Relaxed structures: KBeSb

In KBeSb, every Be atom was replaced by Mg or Cd. Each began in the structure of KBeSb, and the atoms and the lattice relaxed within its symmetry.

KBeSb (P63/mmc), relaxed in PBEsol (Quantum ESPRESSO):
{"group": "P6_3/mmc", "cell": {"a": 4.179, "c": 10.617}, "sites": [["Be", "2c", "1/3", "2/3", 0.25], ["K", "2a", 0, 0, 0], ["Sb", "2d", "1/3", "2/3", 0.75]]}

KBeSb (P63/mmc), relaxed in WC (GPAW):
{"group": "P6_3/mmc", "cell": {"a": 4.188, "c": 10.683}, "sites": [["Be", "2c", "1/3", "2/3", 0.25], ["K", "2a", 0, 0, 0], ["Sb", "2d", "1/3", "2/3", 0.75]]}

KBeSb (P63/mmc), relaxed in HSE06 (VASP):
{"group": "P6_3/mmc", "cell": {"a": 4.203, "c": 10.885}, "sites": [["Be", "2c", "1/3", "2/3", 0.25], ["K", "2a", 0, 0, 0], ["Sb", "2d", "1/3", "2/3", 0.75]]}

KMgSb (P63/mmc), relaxed in r2SCAN (VASP) (doubtful: two programs disagree under PBEsol):
{"group": "P6_3/mmc", "cell": {"a": 4.816, "c": 10.365}, "sites": [["K", "2a", 0, 0, 0], ["Mg", "2c", "1/3", "2/3", 0.25], ["Sb", "2d", "1/3", "2/3", 0.75]]}

KMgSb (P63/mmc), relaxed in PBEsol (Quantum ESPRESSO) (doubtful: two programs disagree under PBEsol):
{"group": "P6_3/mmc", "cell": {"a": 4.802, "c": 9.968}, "sites": [["K", "2a", 0, 0, 0], ["Mg", "2c", "1/3", "2/3", 0.25], ["Sb", "2d", "1/3", "2/3", 0.75]]}

KMgSb (P63/mmc), relaxed in WC (GPAW):
{"group": "P6_3/mmc", "cell": {"a": 4.806, "c": 10.107}, "sites": [["K", "2a", 0, 0, 0], ["Mg", "2c", "1/3", "2/3", 0.25], ["Sb", "2d", "1/3", "2/3", 0.75]]}

KMgSb (P63/mmc), relaxed in HSE06 (VASP):
{"group": "P6_3/mmc", "cell": {"a": 4.812, "c": 10.439}, "sites": [["K", "2a", 0, 0, 0], ["Mg", "2c", "1/3", "2/3", 0.25], ["Sb", "2d", "1/3", "2/3", 0.75]]}

KCdSb (P63/mmc), relaxed in PBEsol (Quantum ESPRESSO) (doubtful: two programs disagree under PBEsol):
{"group": "P6_3/mmc", "cell": {"a": 4.786, "c": 10.073}, "sites": [["Cd", "2c", "1/3", "2/3", 0.25], ["K", "2a", 0, 0, 0], ["Sb", "2d", "1/3", "2/3", 0.75]]}
